Rb3ClBr2 (Immm)

This crystal was derived from Cs3ClBr2 (Immm) by replacing Cs by Rb.

r2SCAN: meta-GGA DFT (our DFT code), gave the structure
HSE06: hybrid DFT (VASP), relaxed for itself
PBEsol: plane-wave DFT (VASP), relaxed for itself
LDA+SOC: plane-wave DFT (our DFT code), relaxed for itself

Computing times, on virtual CPUs of a shared AMD EPYC server
Method | k-points | One run
r2SCAN (our DFT code) | 5×5×5 | 45 s on 1 CPU
PBEsol (VASP) | 5×5×5 | not given
LDA+SOC (our DFT code) | 5×5×5 | 46 s on 1 CPU
r2SCAN+D4+SOC (our DFT code) | 5×5×5 | 90 s on 1 CPU
PBE0 (VASP) | 3×3×3 | not given
HSE06 (VASP) | 3×3×3 | not given
One run is the wall time to compute the 6-atom cell from scratch, at fixed geometry with those k-points, plus any analysis of its bands, orbitals and charges, which differs between methods. Semilocal runs correct the energies, forces and stresses of PBE0 (VASP) and HSE06 (VASP) for a coarse k-mesh, and a single run's time leaves them out.

The formation energy's elemental references include the Br2 molecule. The HSE06 k-mesh is coarse, which can put its gap about 0.05 eV off.

The crystal is orthorhombic (Immm). Its primitive cell in extended XYZ format, in Å:
6
Lattice="-4.8179 0 0 0 6.834 0 -2.409 3.417 -7.2388" pbc="T T T"
Cl 0 3.417 0
Br -4.818 3.417 -4.799
Br -2.409 6.834 -2.44
Rb 0 0 0
Rb -2.409 3.417 -2.304
Rb -4.818 6.834 -4.935

Rb has 4 Br at 3.42 to 3.47 and 2 Cl at 3.33 to 3.42 Å.

At 0 K, r2SCAN finds no imaginary vibration at the zone centre.

Property | r2SCAN | HSE06 | PBEsol | LDA+SOC
Band gap (eV) | 4.99 | 5.54 | 4.34 | 4.12
Formation energy (eV/atom) | −2.128 | −1.970 | −1.895 | −2.028
Volume per atom (Å³) | 39.72 | 40.53 | 38.41 | 35.49
Mean static permittivity | 4.9 | n/a | 5.5 | n/a
Bulk modulus (GPa) | n/a | n/a | 15 | 19
Harmonic-mean electron mass (m_e) | 0.400 | 0.398 | 0.381 | 0.354
Harmonic-mean hole mass (m_e) | 1.79 | 1.86 | 1.55 | 1.29

In r2SCAN the gap is direct; the valence edge is mainly Br p; the conduction edge is mainly Rb s. HLE16 in the program VASP disagrees on the harmonic-mean electron mass, giving 0.504 m_e. The cohesive energies that follow leave out zero-point motion and spin-orbit coupling. Auxiliary-field quantum Monte Carlo (AFQMC, in our DFT code with VASP) gives a cohesive energy of 3.18 ± 0.09 eV/atom at the r2SCAN geometry, while PBEsol gives 3.04, r2SCAN gives 3.09, Hartree-Fock gives 2.41 and the RPA on Hartree-Fock's orbitals gives 3.05.